Triclinic Cs2Na2SiO4 from first principles

Cs2Na2SiO4 was modelled from Cs2Li2TiO4 (P-1) by replacing Ti by Si, then replacing Li by Na.

VASP relaxed the cell in PBE, with PBE PAW potentials (O, Na_pv, Si, Cs_sv), a 520 eV cutoff, Gaussian smearing of 0.02 eV. That geometry also served for the hybrid HSE06 (Quantum ESPRESSO). A copy was also relaxed with the machine-learned potential MACE-MPA-0.

Computing times, on virtual CPUs of a shared server
Method | k-points | One run
PBE (VASP) | 4×4×3 | not given
TPSS (VASP) | 4×4×3 | not given
HSE06 (Quantum ESPRESSO) | 2×2×1 | 5 min on 16 CPUs
MACE-MPA-0 | n/a | under 1 s on 1 CPU
One run is the wall time to compute the 18-atom cell from scratch, at fixed geometry with those k-points, plus any analysis of its bands, orbitals and charges, which differs between methods.

data_Cs2Na2SiO4
_symmetry_space_group_name_H-M 'P-1'
_symmetry_Int_Tables_number 2
_cell_length_a 6.134
_cell_length_b 6.372
_cell_length_c 9.193
_cell_angle_alpha 81.59
_cell_angle_beta 74.96
_cell_angle_gamma 85.8
loop_
_atom_site_label
_atom_site_fract_x
_atom_site_fract_y
_atom_site_fract_z
Na1 0.0694 0.808 0.5705
Na2 0.2829 0.3892 0.5806
O1 0.062 0.4761 0.2689
O2 0.0224 0.1233 0.6632
O3 0.3114 0.7971 0.0862
O4 0.3648 0.6696 0.3753
Si1 0.1847 0.7037 0.2623
Cs1 0.5186 0.154 0.2428
Cs2 0.1797 0.2592 0.981

At 0 K, MACE-MPA-0 finds no imaginary vibration in a supercell of 72 atoms.

Property | PBE | HSE06 | MACE-MPA-0
Band gap (eV) | 2.92 | 4.40 | n/a
Formation energy (eV/atom) | −2.000 | n/a | −2.115
Volume per atom (Å³) | 19.06 | n/a | 19.36
Bulk modulus (GPa) | n/a | n/a | 31

In PBE the gap is indirect; the valence edge is mainly O p; the conduction edge is mainly O s, Na s and Cs s.